Crystal record: Ga4Al4Te3SeS4 (P3m1)

Ga4Al4Te3SeS4 was built from GaAlTeS (P3m1) by replacing 25% of the Te by Se in an ordered pattern.

How was it computed?
The geometry is from HSE06+D3 (VASP, 450 eV cutoff) under symmetry constraints. Values from r2SCAN+D3(BJ) (VASP) and the machine-learned potential PET-OMat-S+D3(BJ) follow a separate relaxation.

Computing times, on virtual CPUs of a shared Intel Xeon server
Method | k-points | One run
HSE06+D3 (VASP) | 2×2×2 | 6.8 min on 6 CPUs
r2SCAN+D3(BJ) (VASP) | 4×4×3 | 3.8 min on 2 CPUs
MS-PBEl (VASP) | 4×4×3 | 4.3 min on 2 CPUs
M06-SX (VASP) | 2×2×2 | 2.9 min on 6 CPUs
PET-OMat-S+D3(BJ) | n/a | under 1 s on 1 CPU
One run is the wall time to compute the 16-atom cell from scratch, at fixed geometry with those k-points, plus any analysis of its bands, orbitals and charges, which differs between methods. Semilocal runs correct the energies, forces and stresses of HSE06+D3 (VASP) for a coarse k-mesh, and a single run's time leaves them out.

Spin-orbit coupling is left out of the properties listed below, though the crystal holds Te. The formation energy's elemental references include the S8 molecule. HSE06+D3 (VASP): In tests on layered crystals, this functional mostly had a layer's own lattice within 1%, but put the layers 2 to 3% too far apart. The HSE06+D3 k-mesh is coarse, which can put its gap about 0.05 eV off.

Where are the atoms?
Trigonal, P3m1 (No. 156), with a = 7.583 Å, c = 8.340 Å
Al 3d (0.3316, 0.1658, 0.283), 1b (1/3, 2/3, 0.286)
S 3d (0.1664, 0.3328, 0.395), 1c (2/3, 1/3, 0.389)
Ga 3d (0.3262, 0.1631, 0.986), 1b (1/3, 2/3, 0.989)
Se 1a (0, 0, 0.846)
Te 3d (0.0011, 0.5006, 0.821)

What does the calculation predict?
Property | Method and value
Band gap (eV) | HSE06+D3 gives 1.80, r2SCAN+D3(BJ) gives 1.34
Formation energy (eV/atom) | r2SCAN+D3(BJ) gives −0.706, PET-OMat-S+D3(BJ) gives −0.589
Volume per atom (Å³) | HSE06+D3 gives 25.96, r2SCAN+D3(BJ) gives 25.31, PET-OMat-S+D3(BJ) gives 24.77
Bulk modulus (GPa) | PET-OMat-S+D3(BJ) gives 28
Harmonic-mean electron mass (m_e) | r2SCAN+D3(BJ) gives 0.495

In HSE06+D3 the gap is direct in this ordered cell; the valence edge is mainly Te p.

What is known of its stability?
At 0 K, PET-OMat-S+D3(BJ) finds no imaginary vibration at the zone centre.